Relaxed structures: MgHgS2

In MgHgS2, one Mg atom in 8 (site 2 of 2) was replaced by Cu or Au. All runs used one cell of 32 atoms, in which the atoms and the lattice relaxed.

Cu substituting for Mg (site 2 of 2) in MgHgS2 (Cm), 1 in 8, spin-polarized, relaxed in HSE06:
32
Lattice="5.4921 -2.0623 6.7837 6.7967 6.1846 -0.0493 -8.1016 2.0611 6.8808" pbc="T T T"
S 0.554 2.051 1.214
Hg 3.075 2.05 1.684
S 3.683 4.173 2.969
Hg -0.605 2.012 3.507
Hg 6.202 4.183 3.456
S 6.845 2.069 4.744
S 0.03 4.125 4.808
S 0.142 0.005 4.879
Cu 2.491 0 5.09
Mg -4.315 2.06 5.148
Mg 2.452 4.151 5.084
S 3.073 2.01 6.135
S 9.871 4.173 6.088
S 3.092 6.193 6.307
S -3.706 4.116 6.357
Mg 5.466 -2.034 6.751
Mg 5.462 2.018 6.754
Mg 5.49 6.176 6.8
Mg -1.307 4.144 6.857
S -0.738 2.064 8.018
S 6.029 4.087 7.95
S -0.767 6.227 8.035
Hg 8.572 4.132 8.284
Hg 1.815 2.023 8.351
Hg 1.751 6.22 8.502
S 2.372 -0.02 9.79
S 2.355 4.088 9.778
S -4.423 2.064 10.012
Hg 4.872 4.11 10.225
Hg -1.867 2.059 10.288
S -1.246 -0.017 11.621
Mg 1.16 4.098 11.914

Cu substituting for Mg (site 2 of 2) in MgHgS2 (Cm), 1 in 8, spin-polarized, relaxed in PBEsol:
32
Lattice="5.4877 -2.0422 6.8248 6.7312 6.122 -0.0016 -7.9749 2.0394 6.8247" pbc="T T T"
S 0.569 2.036 1.237
Hg 3.07 2.006 1.689
S 3.676 4.108 2.988
Hg -0.593 1.974 3.509
Hg 6.161 4.147 3.505
S 0.245 0.003 4.826
S 6.789 2.042 4.777
S 0.058 4.075 4.793
Cu 2.509 0.001 5.129
Mg -4.245 2.041 5.116
Mg 2.47 4.065 5.117
S 3.081 1.94 6.189
S 9.819 4.178 6.182
S -3.628 4.09 6.314
S 3.134 6.118 6.305
Mg 5.454 -2.012 6.817
Mg -1.2 -0.014 6.813
Mg 5.45 1.999 6.816
Mg -1.245 4.099 6.854
S -0.673 2.036 8.03
S 6.045 4.05 8.012
S -0.686 6.157 8.039
Hg 1.858 2.02 8.385
Hg 8.567 4.069 8.358
Hg 1.819 6.178 8.485
S 2.418 -0.021 9.798
S 2.406 4.069 9.791
S -4.375 2.04 9.976
Hg -1.857 2.038 10.265
Hg 4.895 4.074 10.275
S -1.17 -0.003 11.604
Mg 1.225 4.099 11.936

Cu substituting for Mg (site 2 of 2) in MgHgS2 (Cm), 1 in 8, spin-polarized, relaxed in r2SCAN:
32
Lattice="5.4899 -2.061 6.7824 6.7933 6.1787 -0.0493 -8.0973 2.0588 6.8784" pbc="T T T"
S 0.547 2.05 1.218
Hg 3.074 2.044 1.686
S 3.679 4.173 2.971
Hg -0.607 1.997 3.521
Hg 6.201 4.185 3.471
S 6.844 2.061 4.747
S 0.033 4.121 4.816
S 0.176 0.004 4.889
Cu 2.489 -0.001 5.102
Mg -4.314 2.059 5.147
Mg 2.451 4.141 5.088
S 3.078 1.992 6.117
S 9.871 4.183 6.072
S 3.099 6.187 6.297
S -3.699 4.114 6.35
Mg 5.46 -2.027 6.751
Mg 5.459 2.01 6.752
Mg 5.495 6.168 6.793
Mg -1.305 4.141 6.86
S 6.019 4.08 7.944
S -0.732 2.059 8.008
S -0.778 6.226 8.031
Hg 1.833 2.016 8.335
Hg 8.569 4.123 8.259
Hg 1.746 6.225 8.494
S 2.367 -0.026 9.788
S 2.348 4.085 9.774
S -4.442 2.062 10.025
Hg 4.867 4.111 10.229
Hg -1.887 2.056 10.266
S -1.242 -0.011 11.625
Mg 1.16 4.098 11.913

Au substituting for Mg (site 2 of 2) in MgHgS2 (Cm), 1 in 8, spin-polarized, relaxed in HSE06:
32
Lattice="5.5617 -2.0749 6.8251 6.8388 6.2211 -0.0144 -8.1178 2.0746 6.8532" pbc="T T T"
S 0.544 2.065 1.19
Hg 3.05 2.071 1.688
S 3.703 4.167 2.977
Hg -0.605 1.978 3.507
Hg 6.241 4.246 3.508
S 6.892 2.071 4.741
S 0.111 0.007 4.839
S 0.02 4.15 4.767
Mg -4.344 2.075 5.115
Mg 2.438 4.249 5.061
Au 2.961 -0.003 5.47
S 3.185 2.223 6.245
S 10.028 3.999 6.245
S -3.715 4.112 6.342
S 3.109 6.255 6.324
Mg 5.583 2.064 6.801
Mg -1.302 4.168 6.829
Mg 5.528 6.217 6.777
Mg -1.251 8.287 6.817
S -0.717 2.075 7.98
S 6.12 4.15 7.98
S -0.733 6.226 8.042
Hg 1.802 2.058 8.422
Hg 8.632 4.156 8.43
Hg 1.764 6.228 8.519
S 2.421 0.006 9.797
S 2.423 4.125 9.808
S -4.404 2.071 9.964
Hg -1.843 2.075 10.252
Hg 4.95 4.141 10.253
S -1.206 -0.005 11.597
Mg 1.185 4.049 11.909

Au substituting for Mg (site 2 of 2) in MgHgS2 (Cm), 1 in 8, spin-polarized, relaxed in PBEsol:
32
Lattice="5.5068 -2.0662 6.7551 6.7929 6.1952 -0.0318 -8.0794 2.0644 6.8164" pbc="T T T"
S 0.548 2.056 1.207
Hg 3.047 2.033 1.667
S 3.69 4.139 2.936
Hg -0.606 1.961 3.501
Hg 6.195 4.229 3.478
S 6.81 2.056 4.673
S -0.006 4.133 4.722
S 0.179 0.002 4.808
Mg 2.404 4.231 5.006
Mg -4.326 2.067 5.075
Au 2.863 -0.003 5.407
S 3.122 2.203 6.188
S 9.916 3.991 6.172
S -3.704 4.097 6.295
S 3.091 6.228 6.253
Mg 5.511 2.034 6.736
Mg 5.502 6.183 6.706
Mg -1.304 4.159 6.791
S -0.71 2.063 7.915
S 6.054 4.119 7.908
S -0.747 6.217 7.99
Hg 8.549 4.123 8.333
Hg 1.794 2.049 8.36
Hg 1.745 6.236 8.425
S 2.398 -0.009 9.701
S 2.381 4.128 9.705
S -4.404 2.058 9.89
Hg -1.879 2.062 10.142
Hg 4.882 4.136 10.166
S -1.237 0.006 11.499
Mg 1.133 4.032 11.8
Mg -2.563 0.01 13.553

Au substituting for Mg (site 2 of 2) in MgHgS2 (Cm), 1 in 8, spin-polarized, relaxed in r2SCAN:
32
Lattice="5.5622 -2.0754 6.8274 6.8362 6.2225 -0.0119 -8.1113 2.0741 6.8494" pbc="T T T"
S 0.534 2.066 1.188
Hg 3.047 2.056 1.692
S 3.702 4.166 2.976
Hg -0.597 1.961 3.52
Hg 6.238 4.259 3.52
S 6.888 2.07 4.745
S 0.022 4.15 4.771
S 0.154 0.003 4.855
Mg -4.34 2.076 5.113
Mg 2.435 4.255 5.056
Au 2.998 -0.004 5.508
S 3.192 2.234 6.241
S 10.031 3.988 6.245
S -3.709 4.113 6.331
S 3.119 6.257 6.312
Mg -8.084 2.068 6.829
Mg 5.583 2.062 6.805
Mg -1.302 4.171 6.828
Mg 5.532 6.216 6.776
S -0.718 2.074 7.966
S 6.112 4.151 7.976
S -0.739 6.228 8.036
Hg 1.807 2.051 8.412
Hg 8.628 4.161 8.424
Hg 1.764 6.243 8.517
S 2.427 0.004 9.8
S 2.418 4.127 9.804
S -4.412 2.068 9.969
Hg -1.853 2.076 10.237
Hg 4.945 4.146 10.26
S -1.198 0 11.601
Mg 1.182 4.044 11.904
